Relaxed structures: PbSi3C4

In PbSi3C4, every Pb atom was replaced by Ge or Sn. Each began in the structure of PbSi3C4, and the atoms and the lattice relaxed within its symmetry.

PbSi3C4 (P3m1), relaxed in PBEsol (GPAW):
{"group": "P3m1", "cell": {"a": 3.23, "c": 10.717}, "sites": [["C", "1a", 0, 0, 0.5317], ["C", "1a", 0, 0, 0.9935], ["C", "1b", "1/3", "2/3", 0.2228], ["C", "1c", "2/3", "1/3", 0.759], ["Pb", "1b", "1/3", "2/3", 0.436], ["Si", "1a", 0, 0, 0.1701], ["Si", "1a", 0, 0, 0.7028], ["Si", "1c", "2/3", "1/3", 0.936]]}

GeSi3C4 (P3m1), relaxed in PBEsol (GPAW):
{"group": "P3m1", "cell": {"a": 3.124, "c": 10.227}, "sites": [["C", "1a", 0, 0, 0.5079], ["C", "1a", 0, 0, 0.9985], ["C", "1b", "1/3", "2/3", 0.243], ["C", "1c", "2/3", "1/3", 0.7515], ["Ge", "1b", "1/3", "2/3", 0.4385], ["Si", "1a", 0, 0, 0.1838], ["Si", "1a", 0, 0, 0.6915], ["Si", "1c", "2/3", "1/3", 0.9374]]}

SnSi3C4 (P3m1), relaxed in PBEsol (GPAW):
{"group": "P3m1", "cell": {"a": 3.202, "c": 10.54}, "sites": [["C", "1a", 0, 0, 0.5236], ["C", "1a", 0, 0, 0.9949], ["C", "1b", "1/3", "2/3", 0.23], ["C", "1c", "2/3", "1/3", 0.7562], ["Si", "1a", 0, 0, 0.1744], ["Si", "1a", 0, 0, 0.6988], ["Si", "1c", "2/3", "1/3", 0.9363], ["Sn", "1b", "1/3", "2/3", 0.4378]]}

GeSi3C4 (P3m1), held on the lattice of PbSi3C4, relaxed in PBEsol (GPAW):
{"group": "P3m1", "cell": {"a": 3.23, "c": 10.717}, "sites": [["C", "1a", 0, 0, 0.5082], ["C", "1a", 0, 0, 0.9986], ["C", "1b", "1/3", "2/3", 0.2428], ["C", "1c", "2/3", "1/3", 0.7516], ["Ge", "1b", "1/3", "2/3", 0.4392], ["Si", "1a", 0, 0, 0.1834], ["Si", "1a", 0, 0, 0.691], ["Si", "1c", "2/3", "1/3", 0.9371]]}
